Relaxed structures: AgCuIn2Te4

In AgCuIn2Te4, one Ag atom in 4 was replaced by Zn or Cd. All runs used one cell of 32 atoms, in which the atoms and the lattice relaxed.

Zn substituting for Ag in AgCuIn2Te4 (I-42m), 1 in 4, relaxed in r2SCAN:
{"group": "I-4m2", "cell": {"a": 9.048, "c": 25.187}, "sites": [["Ag", "2b", 0, 0, 0.5], ["Ag", "2c", 0, 0.5, 0.25], ["Ag", "2d", 0, 0.5, 0.75], ["Cu", "4e", 0, 0, 0.2529], ["Cu", "4f", 0, 0.5, 0.0011], ["In", "16j", 0.2464, 0.252, 0.1252], ["Te", "8i", 0, 0.2344, 0.1941], ["Te", "8i", 0, 0.2393, 0.6912], ["Te", "8i", 0, 0.2564, 0.9449], ["Te", "8i", 0, 0.2631, 0.4431], ["Zn", "2a", 0, 0, 0]]}

Zn substituting for Ag in AgCuIn2Te4 (I-42m), 1 in 4, relaxed in PBEsol:
{"group": "I-4m2", "cell": {"a": 8.971, "c": 24.919}, "sites": [["Ag", "2b", 0, 0, 0.5], ["Ag", "2c", 0, 0.5, 0.25], ["Ag", "2d", 0, 0.5, 0.75], ["Cu", "4e", 0, 0, 0.2529], ["Cu", "4f", 0, 0.5, 0.0011], ["In", "16j", 0.2464, 0.252, 0.1253], ["Te", "8i", 0, 0.2351, 0.1952], ["Te", "8i", 0, 0.24, 0.6923], ["Te", "8i", 0, 0.2575, 0.9454], ["Te", "8i", 0, 0.2622, 0.4439], ["Zn", "2a", 0, 0, 0]]}

Cd substituting for Ag in AgCuIn2Te4 (I-42m), 1 in 4, relaxed in r2SCAN:
{"group": "I-4m2", "cell": {"a": 9.093, "c": 25.239}, "sites": [["Ag", "2b", 0, 0, 0.5], ["Ag", "2c", 0, 0.5, 0.25], ["Ag", "2d", 0, 0.5, 0.75], ["Cd", "2a", 0, 0, 0], ["Cu", "4e", 0, 0, 0.2509], ["Cu", "4f", 0, 0.5, 0.002], ["In", "16j", 0.2456, 0.2512, 0.3738], ["Te", "8i", 0, 0.2356, 0.1936], ["Te", "8i", 0, 0.2371, 0.6929], ["Te", "8i", 0, 0.2626, 0.4429], ["Te", "8i", 0, 0.2683, 0.9414]]}

Cd substituting for Ag in AgCuIn2Te4 (I-42m), 1 in 4, relaxed in PBEsol:
{"group": "I-4m2", "cell": {"a": 9.016, "c": 24.96}, "sites": [["Ag", "2b", 0, 0, 0.5], ["Ag", "2c", 0, 0.5, 0.25], ["Ag", "2d", 0, 0.5, 0.75], ["Cd", "2a", 0, 0, 0], ["Cu", "4e", 0, 0, 0.2508], ["Cu", "4f", 0, 0.5, 0.0021], ["In", "16j", 0.2456, 0.2512, 0.3737], ["Te", "8i", 0, 0.2365, 0.1947], ["Te", "8i", 0, 0.2378, 0.694], ["Te", "8i", 0, 0.2617, 0.4439], ["Te", "8i", 0, 0.269, 0.9419]]}
